Relaxed structures: SrGa4O7

In SrGa4O7, one Ga atom in 8 (site 2 of 2) was replaced by Ca or Sc. All runs used one cell of 24 atoms, in which the atoms and the lattice relaxed.

SrGa4O7 (C2/c), relaxed in HSE06:
{"group": "C2/c", "cell": {"a": 13.507, "b": 9.238, "c": 5.719, "beta": 105.76}, "sites": [["Ga", "8f", 0.1196, 0.439, 0.7581], ["Ga", "8f", 0.1679, 0.0874, 0.7989], ["O", "4e", 0, 0.4668, 0.25], ["O", "8f", 0.1166, 0.0467, 0.0565], ["O", "8f", 0.1201, 0.2565, 0.6485], ["O", "8f", 0.1894, 0.4399, 0.0923], ["Sr", "4e", 0, 0.1884, 0.25]]}

Ca substituting for Ga (site 2 of 2) in SrGa4O7 (C2/c), 1 in 8, spin-polarized, relaxed in HSE06:
24
Lattice="-1.5538 -0.0195 5.5468 6.9784 -4.9019 0.0789 6.7375 4.5467 -0.0188" pbc="T T T"
O 1.553 -0.886 0.474
O 9.379 0.403 0.468
O 8.168 -2.329 0.714
Ga 11.126 0.502 1.113
Ga 4.928 -0.744 1.373
Ga 8.115 -0.681 1.355
O 6.509 0.187 1.373
Sr 6.128 2.618 1.502
O 4.831 -2.465 1.915
Ca 1.769 0.994 1.892
O 3.823 0.388 2.311
O 11.322 -0.792 2.423
O 8.561 -0.809 3.251
O 0.454 0.346 3.502
O 7.55 2.03 3.527
Ga 10.315 -1.15 3.914
Ga 4.131 0.434 4.14
Sr 5.661 -2.985 4.199
O 5.742 -0.416 4.2
Ga 7.392 0.347 4.174
Ga 1.131 -0.996 4.479
O 3.771 2.155 4.64
O 2.889 -0.69 5.07
O 10.697 0.042 5.271

Ca substituting for Ga (site 2 of 2) in SrGa4O7 (C2/c), 1 in 8, spin-polarized, relaxed in PBEsol:
24
Lattice="-1.5092 -0.0155 5.5208 6.9417 -4.8825 0.1212 6.7043 4.5328 0.0296" pbc="T T T"
O 1.477 -0.827 0.466
O 9.316 0.447 0.572
O 8.193 -2.299 0.704
Ga 11.078 0.517 1.193
Ga 4.876 -0.74 1.383
O 6.485 0.177 1.43
Ga 8.101 -0.689 1.456
Sr 6.224 2.662 1.52
Ca 1.787 0.919 1.784
O 4.864 -2.454 1.969
O 3.84 0.445 2.334
O 11.307 -0.789 2.49
O 8.511 -0.858 3.331
O 0.491 0.315 3.407
O 7.547 2.014 3.556
Ga 10.289 -1.159 3.977
Sr 5.681 -3.02 4.203
Ga 4.095 0.453 4.16
O 5.721 -0.426 4.26
Ga 7.388 0.359 4.253
Ga 1.063 -1.002 4.535
O 3.78 2.162 4.721
O 2.88 -0.694 5.072
O 10.649 0.103 5.283

Ca substituting for Ga (site 2 of 2) in SrGa4O7 (C2/c), 1 in 8, spin-polarized, relaxed in r2SCAN:
24
Lattice="-1.5467 -0.0091 5.5194 6.9869 -4.8964 0.0807 6.7293 4.5184 -0.0039" pbc="T T T"
O 1.54 -0.825 0.442
O 9.362 0.42 0.486
O 8.211 -2.328 0.7
Ga 11.106 0.497 1.132
Ga 4.934 -0.731 1.367
Ga 8.115 -0.689 1.362
O 6.519 0.192 1.364
Sr 6.15 2.642 1.491
O 4.852 -2.451 1.915
Ca 1.777 0.98 1.881
O 3.846 0.424 2.293
O 11.326 -0.784 2.448
O 8.548 -0.858 3.254
O 0.444 0.308 3.493
O 7.582 1.999 3.501
Ga 10.304 -1.173 3.917
Ga 4.143 0.43 4.124
Sr 5.646 -3 4.19
O 5.744 -0.438 4.177
Ga 7.394 0.325 4.162
Ga 1.137 -1.031 4.501
O 3.763 2.137 4.646
O 2.912 -0.712 5.036
O 10.68 0.024 5.272

Sc substituting for Ga (site 2 of 2) in SrGa4O7 (C2/c), 1 in 8, relaxed in HSE06:
24
Lattice="-1.5457 -0.005 5.5353 6.8483 -4.7331 0.0418 6.7473 4.5847 0.0052" pbc="T T T"
O 1.471 -0.554 0.371
O 9.26 0.49 0.508
O 8.166 -2.281 0.814
Ga 11.017 0.676 1.126
Ga 4.835 -0.648 1.366
Ga 8.031 -0.597 1.413
O 6.423 0.259 1.385
Sr 6.311 2.782 1.416
Sc 1.817 0.824 1.701
O 4.72 -2.35 1.944
O 3.694 0.473 2.32
O 11.288 -0.587 2.451
O 0.655 0.402 3.2
O 8.465 -0.651 3.272
O 7.428 2.164 3.586
Ga 10.224 -0.95 3.901
Sr 5.645 -2.945 4.174
O 5.66 -0.367 4.204
Ga 4.053 0.5 4.16
Ga 7.28 0.478 4.203
Ga 1.016 -0.875 4.478
O 3.788 2.212 4.693
O 2.801 -0.589 5.07
O 10.55 0.291 5.23

Sc substituting for Ga (site 2 of 2) in SrGa4O7 (C2/c), 1 in 8, relaxed in PBEsol:
24
Lattice="-1.5596 -0.0065 5.5152 6.849 -4.7183 0.0259 6.7435 4.5638 -0.0141" pbc="T T T"
O 1.461 -0.539 0.353
O 9.247 0.516 0.478
O 8.165 -2.279 0.763
Ga 11.005 0.676 1.099
Ga 4.836 -0.641 1.364
Ga 8.018 -0.593 1.363
O 6.418 0.291 1.356
Sr 6.304 2.807 1.394
Sc 1.822 0.829 1.688
O 4.712 -2.339 1.961
O 3.7 0.506 2.301
O 11.294 -0.585 2.433
O 8.443 -0.686 3.23
O 0.634 0.386 3.157
O 7.415 2.146 3.514
Ga 10.204 -0.963 3.864
Sr 5.638 -2.977 4.144
Ga 7.26 0.463 4.146
O 5.649 -0.41 4.171
Ga 4.051 0.489 4.15
Ga 1.009 -0.882 4.451
O 3.766 2.196 4.702
O 2.796 -0.621 5.04
O 10.55 0.276 5.202

Sc substituting for Ga (site 2 of 2) in SrGa4O7 (C2/c), 1 in 8, relaxed in r2SCAN:
24
Lattice="-1.5537 -0.0034 5.5263 6.8537 -4.7313 0.0318 6.7384 4.5623 -0.0058" pbc="T T T"
O 1.467 -0.538 0.339
O 9.246 0.5 0.503
O 8.176 -2.273 0.785
Ga 11 0.665 1.12
Ga 4.84 -0.646 1.353
Ga 8.023 -0.598 1.402
O 6.423 0.267 1.363
Sr 6.295 2.792 1.408
Sc 1.829 0.83 1.684
O 4.716 -2.341 1.946
O 3.711 0.492 2.3
O 11.277 -0.586 2.459
O 0.648 0.378 3.162
O 8.444 -0.686 3.263
O 7.428 2.133 3.552
Ga 10.201 -0.974 3.892
Ga 4.054 0.485 4.145
Sr 5.644 -2.975 4.157
O 5.652 -0.394 4.181
Ga 7.266 0.457 4.187
Ga 1.02 -0.883 4.455
O 3.761 2.188 4.692
O 2.802 -0.614 5.045
O 10.538 0.254 5.234
